Orthorhombic Cd3Sn5O8 from first principles

The starting structure is that of SnO (P4/nmm), with 3/8 of the Sn replaced by Cd in one ordered arrangement.

How was it computed?
VASP relaxed the cell in PBE+D3(BJ), with PBE PAW potentials (O, Cd, Sn_d), a 520 eV cutoff, Gaussian smearing of 0.1 eV. That geometry also served for r2SCAN (VASP).

Computing times, on virtual CPUs of a shared server
Method | k-points | One run
PBE+D3(BJ) (VASP) | 6×6×6 | 2.7 min on 16 CPUs
r2SCAN (VASP) | 6×6×6 | 6.5 min on 8 CPUs
One run is the wall time to compute the 16-atom cell from scratch, at fixed geometry with those k-points, plus any analysis of its bands, orbitals and charges, which differs between methods.

A machine-learned potential finds that this structure, once disturbed, distorts and gains at least 106 meV per atom. In r2SCAN, the conduction edge lies off the points of symmetry and was only roughly located, which at times puts the electron mass 10% or more off.

Where are the atoms?
The crystal is orthorhombic (Imm2). Its primitive cell in fractional coordinates:
a, b, c = 5.648, 5.508, 9.685 Å; α, β, γ = 106.52°, 73.05°, 90°
O 0.5224 0.4952 0.4925
O 0.9851 0.4952 0.4925
O 0.9851 0.9972 0.4925
O 0.5224 0.9972 0.4925
O 0.2552 0.7491 0.0067
O 0.7382 0.7491 0.0067
O 0.7382 0.2575 0.0067
O 0.2552 0.2575 0.0067
Cd 0.9376 0.0624 0.1248
Cd 0.305 0.195 0.39
Cd 0.201 0.799 0.5979
Sn 0.8129 0.6871 0.3743
Sn 0.4344 0.5656 0.1312
Sn 0.5591 0.9409 0.8818
Sn 0.6914 0.3086 0.6171
Sn 0.0568 0.4432 0.8864

Cd has 4 O at 2.24 to 2.28 Å; Sn has 4 O at 2.17 to 2.26 Å.

What does the calculation predict?
Property | Method and value
Band gap (eV) | PBE+D3(BJ) gives 0.26, r2SCAN gives 0.33
Formation energy (eV/atom) | PBE+D3(BJ) gives −1.117
Volume per atom (Å³) | PBE+D3(BJ) gives 17.20
Harmonic-mean electron mass (m_e) | r2SCAN gives 1.347
Harmonic-mean hole mass (m_e) | r2SCAN gives 0.48